Relaxed structures: In5As4Sb

In In5As4Sb, every In atom was replaced by Al or Ga. Each began in the structure of In5As4Sb, and the atoms and the lattice relaxed within its symmetry.

In5As4Sb (I-4m2), relaxed in r2SCAN:
{"group": "I-4m2", "cell": {"a": 4.39, "c": 30.915}, "sites": [["As", "4e", 0, 0, 0.2015], ["As", "4e", 0, 0, 0.3956], ["In", "2c", 0, 0.5, 0.25], ["In", "4f", 0, 0.5, 0.0557], ["In", "4f", 0, 0.5, 0.653], ["Sb", "2a", 0, 0, 0]]}

In5As4Sb (I-4m2), relaxed in r2SCAN+D3(BJ)-ATM:
{"group": "I-4m2", "cell": {"a": 4.373, "c": 30.791}, "sites": [["As", "4e", 0, 0, 0.2015], ["As", "4e", 0, 0, 0.3956], ["In", "2c", 0, 0.5, 0.25], ["In", "4f", 0, 0.5, 0.0558], ["In", "4f", 0, 0.5, 0.653], ["Sb", "2a", 0, 0, 0]]}

In5As4Sb (I-4m2), relaxed in HSE06:
{"group": "I-4m2", "cell": {"a": 4.383, "c": 30.928}, "sites": [["As", "4e", 0, 0, 0.2014], ["As", "4e", 0, 0, 0.3958], ["In", "2c", 0, 0.5, 0.25], ["In", "4f", 0, 0.5, 0.0555], ["In", "4f", 0, 0.5, 0.6529], ["Sb", "2a", 0, 0, 0]]}

Al5As4Sb (I-4m2), relaxed in r2SCAN+D3(BJ)-ATM:
{"group": "I-4m2", "cell": {"a": 4.072, "c": 28.759}, "sites": [["Al", "2c", 0, 0.5, 0.25], ["Al", "4f", 0, 0.5, 0.0565], ["Al", "4f", 0, 0.5, 0.6534], ["As", "4e", 0, 0, 0.2017], ["As", "4e", 0, 0, 0.395], ["Sb", "2a", 0, 0, 0]]}

Al5As4Sb (I-4m2), relaxed in HSE06:
{"group": "I-4m2", "cell": {"a": 4.088, "c": 28.886}, "sites": [["Al", "2c", 0, 0.5, 0.25], ["Al", "4f", 0, 0.5, 0.0564], ["Al", "4f", 0, 0.5, 0.6533], ["As", "4e", 0, 0, 0.2016], ["As", "4e", 0, 0, 0.3951], ["Sb", "2a", 0, 0, 0]]}

Ga5As4Sb (I-4m2), relaxed in r2SCAN:
{"group": "I-4m2", "cell": {"a": 4.079, "c": 28.743}, "sites": [["As", "4e", 0, 0, 0.2015], ["As", "4e", 0, 0, 0.3955], ["Ga", "2c", 0, 0.5, 0.25], ["Ga", "4f", 0, 0.5, 0.0559], ["Ga", "4f", 0, 0.5, 0.653], ["Sb", "2a", 0, 0, 0]]}

Ga5As4Sb (I-4m2), relaxed in r2SCAN+D3(BJ)-ATM:
{"group": "I-4m2", "cell": {"a": 4.063, "c": 28.63}, "sites": [["As", "4e", 0, 0, 0.2015], ["As", "4e", 0, 0, 0.3955], ["Ga", "2c", 0, 0.5, 0.25], ["Ga", "4f", 0, 0.5, 0.0559], ["Ga", "4f", 0, 0.5, 0.6531], ["Sb", "2a", 0, 0, 0]]}

Ga5As4Sb (I-4m2), held on the lattice of In5As4Sb, relaxed in r2SCAN:
{"group": "I-4m2", "cell": {"a": 4.39, "c": 30.918}, "sites": [["As", "4e", 0, 0, 0.2014], ["As", "4e", 0, 0, 0.3959], ["Ga", "2c", 0, 0.5, 0.25], ["Ga", "4f", 0, 0.5, 0.0553], ["Ga", "4f", 0, 0.5, 0.6528], ["Sb", "2a", 0, 0, 0]]}

Ga5As4Sb (I-4m2), held on the lattice of In5As4Sb, relaxed in PBEsol:
{"group": "I-4m2", "cell": {"a": 4.374, "c": 30.753}, "sites": [["As", "4e", 0, 0, 0.2014], ["As", "4e", 0, 0, 0.396], ["Ga", "2c", 0, 0.5, 0.25], ["Ga", "4f", 0, 0.5, 0.0553], ["Ga", "4f", 0, 0.5, 0.6528], ["Sb", "2a", 0, 0, 0]]}

Ga5As4Sb (I-4m2), held on the lattice of In5As4Sb, relaxed in r2SCAN+D3(BJ)-ATM:
{"group": "I-4m2", "cell": {"a": 4.373, "c": 30.786}, "sites": [["As", "4e", 0, 0, 0.2014], ["As", "4e", 0, 0, 0.3959], ["Ga", "2c", 0, 0.5, 0.25], ["Ga", "4f", 0, 0.5, 0.0553], ["Ga", "4f", 0, 0.5, 0.6529], ["Sb", "2a", 0, 0, 0]]}

Ga5As4Sb (I-4m2), held on the lattice of In5As4Sb, relaxed in HSE06:
{"group": "I-4m2", "cell": {"a": 4.383, "c": 30.925}, "sites": [["As", "4e", 0, 0, 0.2014], ["As", "4e", 0, 0, 0.396], ["Ga", "2c", 0, 0.5, 0.25], ["Ga", "4f", 0, 0.5, 0.0552], ["Ga", "4f", 0, 0.5, 0.6528], ["Sb", "2a", 0, 0, 0]]}
